Relaxed structures: PbSi4CGe4

The amount of Sb in PbSi4CGe4 was varied, by putting it in place of one Ge atom (site 1 of 4) in cells of 50, 20 and 10 atoms. In each cell the atoms and the lattice relaxed.

Sb substituting for Ge (site 1 of 4) in PbSi4CGe4 (Imm2), 5% Sb, relaxed in r2SCAN:
50
Lattice="-3.9354 -7.368 0 7.8704 -3.6837 0 1.9675 -5.5259 14.4958" pbc="T T T"
Si 3.935 -11.052 0.174
Si -0.026 -7.421 0.208
Si 3.9 -7.378 0.227
Si 0.035 -3.674 0.227
Si 3.961 -3.631 0.208
Ge -0.005 -5.549 1.637
Ge 3.94 -5.503 1.637
Ge 0 -9.21 1.746
Ge 4.009 -9.23 1.681
Ge -0.074 -1.821 1.681
Si -2.01 -9.204 3.044
Si 2.009 -9.216 3.044
Si 1.968 -5.526 3.01
Si 5.942 -9.21 3.065
Si 5.863 -5.525 3.065
Ge 1.961 -11.045 4.514
Ge -1.961 -7.375 4.514
Ge 1.99 -7.363 4.491
Ge 5.903 -7.368 4.518
Ge 1.945 -3.689 4.491
Si 3.935 -11.052 5.866
Si -0.017 -11.035 5.867
Si 0.017 -7.385 5.867
Si 3.94 -7.373 5.883
Si 7.866 -7.363 5.883
Ge 3.967 -12.883 7.326
Ge 0 -9.21 7.347
Ge 3.903 -9.221 7.326
Ge -0.016 -5.538 7.314
Ge 3.951 -5.514 7.314
Si 5.91 -12.857 8.728
Si 1.995 -12.831 8.677
Si 5.875 -9.273 8.677
Si 1.96 -9.247 8.728
Si 1.968 -5.526 8.657
C -1.944 -11.054 9.525
C 1.944 -7.366 9.525
C 5.903 -7.368 9.477
C 2.012 -11.053 9.603
C 5.858 -11.051 9.603
Pb 3.931 -7.406 10.839
Pb 7.874 -7.329 10.839
Pb 0.009 -11.385 11.008
Pb -0.009 -7.034 11.008
Pb 3.935 -11.052 11.193
Sb 0 -9.21 13.125
Ge 3.915 -13.35 13.43
Ge 3.955 -8.754 13.43
Ge 7.88 -8.549 13.455
Ge 3.925 -6.187 13.455

Sb substituting for Ge (site 1 of 4) in PbSi4CGe4 (Imm2), 5% Sb, relaxed in PBE:
50
Lattice="-3.9752 -7.411 0 7.9502 -3.7053 0 1.9875 -5.5582 14.6677" pbc="T T T"
Si 3.975 -11.116 0.191
Si -0.021 -7.459 0.218
Si 3.937 -7.422 0.233
Si 0.038 -3.694 0.233
Si 3.996 -3.657 0.218
Ge 4.048 -9.283 1.71
Ge -0.003 -5.579 1.667
Ge 3.978 -5.538 1.667
Ge -0.073 -1.834 1.71
Ge 0 -9.264 1.767
Si -2.029 -9.258 3.08
Si 2.029 -9.27 3.08
Si 6.003 -9.263 3.105
Si 1.987 -5.558 3.052
Si 5.922 -5.558 3.105
Ge 2.009 -7.408 4.55
Ge 1.966 -3.709 4.55
Ge 1.981 -11.109 4.572
Ge -1.981 -7.419 4.572
Ge 5.963 -7.411 4.579
Si -0.017 -11.1 5.937
Si 3.975 -11.116 5.937
Si 0.017 -7.428 5.937
Si 3.978 -7.418 5.954
Si 7.947 -7.404 5.954
Ge 4.008 -12.957 7.419
Ge 0 -9.264 7.436
Ge 3.942 -9.276 7.419
Ge -0.014 -5.569 7.403
Ge 3.989 -5.547 7.403
Si 2.012 -12.913 8.784
Si 5.972 -12.933 8.837
Si 1.978 -9.3 8.837
Si 5.938 -9.32 8.784
Si 1.987 -5.558 8.766
C -1.955 -11.119 9.621
C 1.955 -7.409 9.621
C 5.963 -7.411 9.56
C 2.029 -11.12 9.703
C 5.921 -11.113 9.703
Pb 3.971 -7.443 10.943
Pb 7.954 -7.379 10.943
Pb 0.009 -11.457 11.125
Pb -0.009 -7.07 11.125
Pb 3.975 -11.116 11.299
Sb 0 -9.264 13.294
Ge 3.954 -13.42 13.584
Ge 3.996 -8.813 13.584
Ge 7.959 -8.611 13.625
Ge 3.966 -6.211 13.625

Sb substituting for Ge (site 1 of 4) in PbSi4CGe4 (Imm2), 12.5% Sb, relaxed in r2SCAN:
20
Lattice="3.9371 3.6572 -0.1796 3.9231 -3.6413 0.0975 2.133 2.44 -15.1755" pbc="T T T"
Si 5.824 5.764 -14.918
Si 6.044 2.101 -14.787
Ge 5.894 3.979 -13.386
Ge 6.015 0.333 -13.236
Si 3.995 0.389 -11.909
Si 4.011 4.017 -11.933
Ge 7.949 2.295 -10.507
Ge 4.019 2.228 -10.439
Si 6.003 2.306 -9.107
Si 5.985 -1.331 -8.967
Ge 6.022 0.543 -7.566
Ge 2.075 0.534 -7.548
Si 4.044 0.569 -6.179
Si 8.009 0.569 -6.212
C 4.07 2.447 -5.385
C 4.099 -1.192 -5.244
Pb 6.058 1.952 -4.145
Pb 6.033 -1.448 -3.739
Ge 5.75 0.07 -1.116
Sb 1.821 -0.822 -1.039

Sb substituting for Ge (site 1 of 4) in PbSi4CGe4 (Imm2), 12.5% Sb, relaxed in PBE:
20
Lattice="3.9722 3.6703 -0.1743 3.9605 -3.6572 0.0892 2.1553 2.4127 -15.3889" pbc="T T T"
Si 5.871 5.765 -15.117
Si 6.11 2.089 -14.99
Ge 5.948 3.973 -13.565
Ge 6.072 0.31 -13.423
Si 4.034 0.366 -12.087
Si 4.047 4.007 -12.098
Ge 4.057 2.207 -10.579
Ge 8.022 2.279 -10.649
Si 6.06 2.287 -9.234
Si 6.042 -1.365 -9.106
Ge 6.079 0.513 -7.671
Ge 2.094 0.509 -7.648
Si 4.087 0.539 -6.258
Si 8.08 0.539 -6.292
C 4.113 2.418 -5.476
C 4.139 -1.236 -5.341
Pb 6.114 1.951 -4.198
Pb 6.095 -1.469 -3.823
Ge 5.802 0.081 -1.138
Sb 1.838 -0.794 -1.043

Sb substituting for Ge (site 1 of 4) in PbSi4CGe4 (Imm2), 25% Sb, relaxed in r2SCAN:
10
Lattice="0 -3.5148 0 -3.8944 0 0 1.9472 -1.7574 -16.75" pbc="T T T"
Si -1.947 -1.757 -15.916
Ge -1.947 -3.515 -14.36
Si 0 -3.515 -12.998
Ge 0 -1.757 -11.442
Si -1.947 -1.757 -10.073
Ge -1.947 -3.515 -8.512
Si 0 -3.515 -7.055
C 0 -1.757 -6.237
Pb -1.947 -1.757 -4.713
Sb -1.947 -3.515 -0.819

Sb substituting for Ge (site 1 of 4) in PbSi4CGe4 (Imm2), 25% Sb, relaxed in PBE:
10
Lattice="0 -3.5206 0 -3.9359 0 0 1.968 -1.7603 -16.9019" pbc="T T T"
Si -1.968 -1.76 -16.098
Ge -1.968 -3.521 -14.505
Si 0 -3.521 -13.132
Ge 0 -1.76 -11.541
Si -1.968 -1.76 -10.161
Ge -1.968 -3.521 -8.564
Si 0 -3.521 -7.089
C 0 -1.76 -6.275
Pb -1.968 -1.76 -4.739
Sb -1.968 -3.521 -0.856
